Crystal record: La3PSe2 (Immm)

The starting structure is a calculated one from the Alexandria database (agm003429347).

Method
Structure relaxed by r2SCAN in our DFT code. Also run on that structure: the hybrid HSE06 (our DFT code). Relaxed separately: PBEsol (our DFT code) and the machine-learned potential PET-OMat-S.

Computing times, on virtual CPUs of a shared AMD EPYC server
Method | k-points | One run
r2SCAN (our DFT code) | 9×9×9 | 96 s on 1 CPU
r2SCAN (VASP) | 9×9×9 | not given
PBEsol (our DFT code) | 9×9×9 | 57 s on 1 CPU
r2SCAN+SOC (our DFT code) | 9×9×9 | 74 s on 4 CPUs
OFR2 (VASP) | 9×9×9 | not given
HSE06 (our DFT code) | 9×9×9 | 56 s on 16 CPUs
HSEsol (our DFT code) | 9×9×9 | 44 s on 16 CPUs
PET-OMat-S | n/a | under 1 s on 1 CPU
One run is the wall time to compute the 6-atom cell from scratch, at fixed geometry with those k-points, plus any analysis of its bands, orbitals and charges, which differs between methods.

The formation energy's elemental references include orthorhombic P. HSE06 tends to make a metal's bands too wide and its moments too large, so a GGA is often nearer to measurement. The density of states is a broadened average over interpolated bands, and can be 20% or more from the value at the Fermi level itself.

Structure
The crystal is orthorhombic (Immm). Its primitive cell in extended XYZ format, in Å:
6
Lattice="4.2925 0 0 0 6.0829 0 -2.1463 3.0414 6.4956" pbc="T T T"
P 0 3.041 0
Se 2.146 6.083 2.195
Se 0 3.041 4.301
La 0 0 0
La 0 6.083 4.463
La 2.146 3.041 2.033

Properties
Property | r2SCAN | HSE06 | PBEsol | PET-OMat-S
Formation energy (eV/atom) | −2.175 | n/a | −1.928 | −1.915
Volume per atom (Å³) | 28.27 | n/a | 27.07 | 28.16
Bulk modulus (GPa) | n/a | n/a | 78 | 67
Density of states at E_F (states/eV per atom) | 0.45 | 0.36 | 0.45 | n/a
Shear modulus (GPa) | n/a | n/a | 41 | 34
Debye temperature from elasticity (K) | n/a | n/a | 284 | 262
Highest phonon at Γ (cm⁻¹) | n/a | n/a | 261 | 252

It has no band gap in r2SCAN, and the states at the Fermi level are mainly La d. It has none in HSE06 or HSEsol either.

Stability
At 0 K, PBEsol finds no imaginary vibration at the zone centre.